Relaxed structures: TaNbO5

The amount of N in TaNbO5 was varied, by putting it in place of one O atom (next to 3 Nb) in cells of 28 and 14 atoms. In each cell the atoms and the lattice relaxed.

N substituting for O (next to 3 Nb) in TaNbO5 (P21/m), 5% N, spin-polarized, relaxed in r2SCAN (VASP):
28
Lattice="-3.906 3.8539 -0.0013 3.906 3.8539 0.0013 -0.0045 -3.8539 -13.0158" pbc="T T T"
O -0.055 2.89 -12.198
N 0.048 -0.963 -12.124
O -1.905 0.92 -11.737
O 2.001 1.007 -11.735
Nb 0.191 -2.939 -11.642
Nb 0.191 1.012 -11.642
O 0.033 1.054 -9.755
O 0.033 4.727 -9.755
O -1.904 0.968 -7.831
Ta 0.146 0.972 -7.849
O 2.002 0.959 -7.829
Ta 0.146 4.809 -7.849
O 0.013 -0.963 -7.366
O 0.024 2.89 -7.341
O -0.014 0.964 -5.667
O -0.014 4.817 -5.667
Ta -0.138 -0.963 -5.165
O -1.999 2.89 -5.208
O 1.911 2.89 -5.193
Ta -0.14 2.89 -5.143
O -0.043 2.89 -3.255
O 3.883 2.89 -3.263
Nb -0.218 6.744 -1.374
Nb -0.209 2.89 -1.335
O 1.891 2.89 -1.295
O -2.002 2.89 -1.241
O -0.015 0.948 -0.882
O -0.015 4.833 -0.882

N substituting for O (next to 3 Nb) in TaNbO5 (P21/m), 5% N, spin-polarized, relaxed in PBEsol (VASP):
28
Lattice="-3.8884 3.8493 -0.0021 3.8884 3.8493 0.0021 -0.0072 -3.8493 -12.9833" pbc="T T T"
O -0.038 2.887 -12.17
N 0.029 -0.962 -12.095
O -1.904 0.938 -11.723
O 1.985 0.987 -11.721
Nb 0.145 -2.913 -11.625
Nb 0.145 0.989 -11.625
O 0.024 1.036 -9.737
O 0.024 4.738 -9.737
O -1.909 0.964 -7.813
Ta 0.095 0.971 -7.83
O 1.979 0.961 -7.811
Ta 0.095 4.803 -7.83
O 0.011 -0.962 -7.342
O 0.016 2.887 -7.324
O -0.008 0.964 -5.65
O -0.008 4.81 -5.65
Ta -0.084 -0.962 -5.151
O -1.976 2.887 -5.186
O 1.917 2.887 -5.179
Ta -0.085 2.887 -5.125
O -0.026 2.887 -3.237
O 3.868 2.887 -3.245
Nb -0.191 6.736 -1.356
Nb -0.183 2.887 -1.316
O 1.884 2.887 -1.279
O -1.992 2.887 -1.248
O -0.012 0.948 -0.879
O -0.012 4.826 -0.879

N substituting for O (next to 3 Nb) in TaNbO5 (P21/m), 10% N, spin-polarized, relaxed in r2SCAN (VASP):
14
Lattice="0 -3.8681 0 -3.8937 0 0.0011 0.0037 0 -13.0886" pbc="T T T"
N -0.047 -0.967 -12.235
O -1.919 -2.901 -11.834
Nb -3.743 -2.901 -11.664
O -3.858 -2.901 -9.784
Ta -3.752 -2.901 -7.867
O -1.891 -2.901 -7.865
O -3.863 -0.967 -7.391
O 0.001 -2.901 -5.699
O -1.971 -0.967 -5.246
Ta -0.103 -0.967 -5.179
O -0.015 -0.967 -3.294
Nb -0.182 -0.967 -1.372
O -1.989 -0.967 -1.233
O -0.003 -2.901 -0.949

N substituting for O (next to 3 Nb) in TaNbO5 (P21/m), 10% N, spin-polarized, relaxed in PBEsol (VASP):
14
Lattice="0 -3.8611 0 -3.8741 0 -0.0018 -0.0061 0 -13.0387" pbc="T T T"
N -0.006 -0.965 -12.203
O -1.916 -2.896 -11.811
Nb -3.823 -2.896 -11.641
O -3.855 -2.896 -9.76
Ta -3.816 -2.896 -7.843
O -1.91 -2.896 -7.838
O -3.857 -0.965 -7.365
O -3.868 -2.896 -5.674
O -1.94 -0.965 -5.222
Ta -0.022 -0.965 -5.151
O -0.004 -0.965 -3.264
Nb -0.148 -0.965 -1.337
O -1.984 -0.965 -1.22
O -0.013 -2.896 -0.954
